Tetragonal PtPdGa2 from first principles

PtPdGa2 was built from PtNiGa2 (P4/mmm; itself made from NiAl by substitution) by replacing Ni by Pd.

Method
The geometry is from PBEsol (GPAW, 600 eV cutoff) under symmetry constraints. Values from the machine-learned potential PET-OMat-S follow a separate relaxation.

Computing times, on virtual CPUs of a shared server
Method | k-points | One run
PBEsol (GPAW) | 12×12×6 | 2 min on 2 CPUs
r2SCAN (VASP) | 12×12×6 | not given
PET-OMat-S | n/a | under 1 s on 1 CPU
One run is the wall time to compute the 4-atom cell from scratch, at fixed geometry with those k-points, plus any analysis of its bands, orbitals and charges, which differs between methods.

The density of states is a broadened average over interpolated bands, and can be 20% or more from the value at the Fermi level itself. PBEsol: This metal's shear constants change too much with the k-mesh or smearing to give. The Fermi velocity is from interpolated bands, which at times puts it 10 to 20% too low.

Structure
data_PtPdGa2
_symmetry_space_group_name_H-M 'P4/mmm'
_symmetry_Int_Tables_number 123
_cell_length_a 3.087
_cell_length_b 3.087
_cell_length_c 6.125
_cell_angle_alpha 90
_cell_angle_beta 90
_cell_angle_gamma 90
loop_
_atom_site_label
_atom_site_fract_x
_atom_site_fract_y
_atom_site_fract_z
Pd1 0 0 0.5
Ga1 0.5 0.5 0.2512
Pt1 0 0 0

Properties
Property | Method and value
Formation energy (eV/atom) | PBEsol gives −0.581, PET-OMat-S gives −0.523
Volume per atom (Å³) | PBEsol gives 14.59, PET-OMat-S gives 15.26
Bulk modulus (GPa) | PBEsol gives 176, PET-OMat-S gives 141
Density of states at E_F (states/eV per atom) | PBEsol gives 0.35
Highest phonon at Γ (cm⁻¹) | PBEsol gives 202, PET-OMat-S gives 184
Mean Fermi velocity (10⁵ m/s) | PBEsol gives 8.4

It has no band gap in PBEsol.

Stability
At 0 K, PBEsol finds no imaginary vibration at the zone centre.